Pb2Cd2S3Te (Amm2)

The starting structure is that of CdS (F-43m), with 1/2 of the Cd replaced by Pb and 1/4 of the S replaced by Te in one ordered arrangement.

How was it computed?
Structure relaxed by HSE06 in the program VASP. Relaxed separately: r2SCAN (VASP) and the machine-learned potential PET-MAD-S 1.6.

Computing times, on virtual CPUs of a shared Intel Xeon server
Method | k-points | One run
HSE06 (VASP) | 4×2×2 | not given
r2SCAN (VASP) | 5×3×3 | not given
GLLB-SC (GPAW) | 5×3×3 | 60 s on 2 CPUs
HSE12 (VASP) | 3×2×2 | not given
PET-MAD-S 1.6 | n/a | under 1 s on 1 CPU
One run is the wall time to compute the 8-atom cell from scratch, at fixed geometry with those k-points, plus any analysis of its bands, orbitals and charges, which differs between methods. Semilocal runs correct the energies, forces and stresses of HSE06 (VASP) for a coarse k-mesh, and a single run's time leaves them out.

A machine-learned potential finds that this structure, once disturbed, distorts and gains at least 34 meV per atom. Spin-orbit coupling is left out of the properties listed below, though the crystal holds Pb and Te. The formation energy's elemental references include the S8 molecule. The HSE06 k-mesh is coarse, which can put its gap about 0.05 eV off.

Where are the atoms?
data_Pb2Cd2S3Te
_symmetry_space_group_name_H-M 'Amm2'
_symmetry_Int_Tables_number 38
_cell_length_a 4.391
_cell_length_b 9.663
_cell_length_c 11.619
_cell_angle_alpha 90
_cell_angle_beta 90
_cell_angle_gamma 90
loop_
_atom_site_label
_atom_site_fract_x
_atom_site_fract_y
_atom_site_fract_z
S1 0 0.2076 0.1305
S2 0.5 0 0.8015
Cd1 0.5 0.2256 0.2433
Te1 0.5 0 0.3999
Pb1 0 0 0.9646
Pb2 0 0 0.5863

What does the calculation predict?
Property | Method and value
Band gap (eV) | HSE06 gives 1.55, r2SCAN gives 1.18
Formation energy (eV/atom) | HSE06 gives −0.472, r2SCAN gives −0.538, PET-MAD-S 1.6 gives −0.572
Volume per atom (Å³) | HSE06 gives 30.81, r2SCAN gives 30.72, PET-MAD-S 1.6 gives 30.60
Harmonic-mean electron mass (m_e) | HSE06 gives 0.408, r2SCAN gives 0.399

In HSE06 the gap is indirect. LDA in the program GPAW disagrees on the band gap, giving 0.78 eV. PBEsol in the program VASP disagrees on the band gap, giving 0.78 eV.

What is known of its stability?
At 0 K, PET-MAD-S 1.6 finds a vibration that is very soft or unstable.